TaNb2C3 (Cm)

This crystal was derived from TaNb2N3 (Cm; itself made from NbN by substitution) by replacing N by C.

How was it computed?
VASP relaxed the cell in PBE, with PBE PAW potentials (C, Nb_sv, Ta_pv), a 520 eV cutoff, Gaussian smearing of 0.1 eV. A copy was also relaxed with the machine-learned potential MACE-MPA-0.

Computing times, on virtual CPUs of a shared server
Method | k-points | One run
PBE (VASP) | 13×13×6 | 3.2 min on 2 CPUs
r2SCAN (VASP) | 13×13×6 | 3.4 min on 8 CPUs
MACE-MPA-0 | n/a | under 1 s on 1 CPU
One run is the wall time to compute the 6-atom cell from scratch, at fixed geometry with those k-points, plus any analysis of its bands, orbitals and charges, which differs between methods.

The density of states is a broadened average over interpolated bands, and can be 20% or more from the value at the Fermi level itself. The formation energy's elemental references include diamond-cubic C.

What does the calculation predict?
Method | Formation energy (eV/atom) | Volume per atom (Å³) | Bulk modulus (GPa) | Density of states within 0.4 eV of E_F (states/eV per atom)
PBE | −0.213 | 11.62 | n/a | 0.76
MACE-MPA-0 | −0.216 | 11.75 | 320 | n/a

It has no band gap in PBE, and the states at the Fermi level are mainly Nb d and Ta d.

What has been measured?
A sample of this composition has been made, with a cell that fits Fm-3m (Demirskyi et al., 2022).

What is known of its stability?
At 0 K, MACE-MPA-0 finds no imaginary vibration in a supercell of 48 atoms.

Where are the atoms?
The crystal is monoclinic (Cm). Its primitive cell in POSCAR format:
TaNb2C3
1.0
3.9088 -1.5274 -0.0684
3.9088 1.5274 -0.0684
-1.3609 0 5.8644
C Nb Ta
3 2 1
Direct
0.8895 0.8895 0.2242
0.2222 0.2222 0.5562
0.5549 0.5549 0.8864
0.2772 0.2772 0.9457
0.6115 0.6115 0.2769
0.9448 0.9448 0.6107